Relaxed structures: Rh2Ni3

The outermost plane of Ni on both faces of a (001) film of Rh2Ni3 was replaced by Co, Cu or Pt. The film has 10 atoms in its cell. They relaxed, at the in-plane lattice that an earlier step gave it.

A (001) film of Rh2Ni3, about 13 Å thick ({110} on the underlying cubic axes), spin-polarized, relaxed in PBEsol:
10
Lattice="3.5238 0 0 0 2.5938 0 0 0 24.5932" pbc="T T F"
Ni 1.762 1.297 6.626
Rh 0 0 7.734
Ni 1.762 1.297 9.11
Rh 0 0 10.398
Ni 1.762 1.297 11.675
Ni 0 0 12.918
Rh 1.762 1.297 14.195
Ni 0 0 15.483
Rh 1.762 1.297 16.859
Ni 0 0 17.967

A (001) film of Rh2Ni3, about 13 Å thick ({110} on the underlying cubic axes), with Co for the outermost Ni, spin-polarized, relaxed in PBEsol:
10
Lattice="3.5238 0 0 0 2.5938 0 0 0 24.3412" pbc="T T F"
Co 1.762 1.297 6.502
Rh 0 0 7.571
Ni 1.762 1.297 8.973
Rh 0 0 10.271
Ni 1.762 1.297 11.545
Ni 0 0 12.796
Rh 1.762 1.297 14.07
Ni 0 0 15.369
Rh 1.762 1.297 16.77
Co 0 0 17.839

A (001) film of Rh2Ni3, about 13 Å thick ({110} on the underlying cubic axes), with Cu for the outermost Ni, spin-polarized, relaxed in PBEsol:
10
Lattice="3.5238 0 0 0 2.5938 0 0 0 24.3412" pbc="T T F"
Cu 1.762 1.297 6.395
Rh 0 0 7.644
Ni 1.762 1.297 8.973
Rh 0 0 10.274
Ni 1.762 1.297 11.555
Ni 0 0 12.787
Rh 1.762 1.297 14.067
Ni 0 0 15.369
Rh 1.762 1.297 16.697
Cu 0 0 17.946

A (001) film of Rh2Ni3, about 13 Å thick ({110} on the underlying cubic axes), with Pt for the outermost Ni, spin-polarized, relaxed in PBEsol:
10
Lattice="3.5238 0 0 0 2.5938 0 0 0 24.3412" pbc="T T F"
Pt 1.762 1.297 6.204
Rh 0 0 7.647
Ni 1.762 1.297 8.97
Rh 0 0 10.273
Ni 1.762 1.297 11.555
Ni 0 0 12.786
Rh 1.762 1.297 14.068
Ni 0 0 15.372
Rh 1.762 1.297 16.695
Pt 0 0 18.137
